HfMo3C4 (Cmmm)

HfMo3C4 was built from HfTa3C4 (Cmmm; itself made from TaC by substitution) by replacing Ta by Mo.

Structure relaxed by r2SCAN in our DFT code. Relaxed separately: the hybrid HSE06 (our DFT code), PBEsol (our DFT code) and the machine-learned potential PET-OMat-S.

Computing times, on virtual CPUs of a shared AMD EPYC server
Method | k-points | One run
r2SCAN (our DFT code) | 7×7×12 | 58 s on 1 CPU
PBEsol (our DFT code) | 7×7×12 | 39 s on 1 CPU
r2SCAN+D3(BJ) (our DFT code) | 7×7×12 | 43 s on 1 CPU
r2SCAN-L (VASP) | 7×7×12 | not given
HISS (our DFT code) | 6×6×10 | 55 s on 4 CPUs
HSE06 (our DFT code) | 6×6×10 | 50 s on 4 CPUs
PET-OMat-S | n/a | under 1 s on 1 CPU
One run is the wall time to compute the 8-atom cell from scratch, at fixed geometry with those k-points, plus any analysis of its bands, orbitals and charges, which differs between methods.

A machine-learned potential finds that this structure, once disturbed, distorts and gains at least 28 meV per atom. The formation energy's elemental references include diamond-cubic C. HSE06 tends to make a metal's bands too wide and its moments too large, so a GGA is often nearer to measurement. The density of states is a broadened average over interpolated bands, and can be 20% or more from the value at the Fermi level itself.

The crystal is orthorhombic (Cmmm). Its primitive cell in extended XYZ format, in Å:
8
Lattice="3.1245 -4.4168 0 3.1245 4.4168 0 0 0 3.13" pbc="T T T"
C 3.125 -2.171 0
C 1.604 0 1.565
C 4.645 0 1.565
C 3.125 2.171 0
Hf 0 0 0
Mo 1.562 -2.208 1.565
Mo 1.562 2.208 1.565
Mo 3.125 0 0

Formation energy (eV/atom): r2SCAN gives −0.222, HSE06 gives −0.137, PBEsol gives −0.210, PET-OMat-S gives −0.178
Volume per atom (Å³): r2SCAN gives 10.80, HSE06 gives 10.60, PBEsol gives 10.58, PET-OMat-S gives 10.87
Bulk modulus (GPa): HSE06 gives 340, PBEsol gives 330, PET-OMat-S gives 288
Density of states at E_F (states/eV per atom): r2SCAN gives 0.52, HSE06 gives 0.42, PBEsol gives 0.53
Shear modulus (GPa): HSE06 gives 207, PBEsol gives 191, PET-OMat-S gives 150
Debye temperature from elasticity (K): HSE06 gives 682, PBEsol gives 656, PET-OMat-S gives 586

It has no band gap in r2SCAN, and the states at the Fermi level are mainly Mo d. It has none in HISS or HSE06 either.

At 0 K, PBEsol finds it unstable, with imaginary vibration at the zone centre (down to 97i cm⁻¹).